TiCrN2 (P2/m)

The starting structure is that of TiN (Fm-3m), with 1/2 of the Ti replaced by Cr in one ordered arrangement.

Structure relaxed by PBEsol in the program VASP. Relaxed separately: the machine-learned potential MACE-MPA-0.

Computing times, on virtual CPUs of a shared server
Method | k-points | One run
PBEsol (VASP) | 7×11×5 | 3.6 min on 8 CPUs
MACE-MPA-0 | n/a | under 1 s on 1 CPU
One run is the wall time to compute the 12-atom cell from scratch, at fixed geometry with those k-points, plus any analysis of its bands, orbitals and charges, which differs between methods.

The density of states is a broadened average over interpolated bands, and can be 20% or more from the value at the Fermi level itself. The spins were started parallel, and another order may lie lower. The k-mesh alone can make changes of about 3% in the density of states, so its trend here is hardly resolved.

The crystal is monoclinic (P2/m). Its primitive cell in POSCAR format:
TiCrN2
1.0
-0.1125 0 -4.9769
0 2.9631 0
7.2317 0 0.0007
N Ti Cr
6 3 3
Direct
0.1732 0 0.6693
0.6558 0.5 0.6643
0.8268 0 0.3307
0 0.5 0
0.3442 0.5 0.3357
0.5 0 0
0.8226 0 0.8367
0 0.5 0.5
0.1774 0 0.1633
0.3246 0.5 0.8301
0.5 0 0.5
0.6754 0.5 0.1699

Formation energy (eV/atom): PBEsol gives −1.267, MACE-MPA-0 gives −1.089
Spin moment per atom (μB): PBEsol gives 0.54
Volume per atom (Å³): PBEsol gives 8.89, MACE-MPA-0 gives 8.87
Bulk modulus (GPa): MACE-MPA-0 gives 221
Density of states within 0.4 eV of E_F (states/eV per atom): PBEsol gives 0.43

It has no band gap in PBEsol, and the states at the Fermi level are mainly Cr d and Ti d.

At 0 K, MACE-MPA-0 finds a vibration that is very soft or unstable.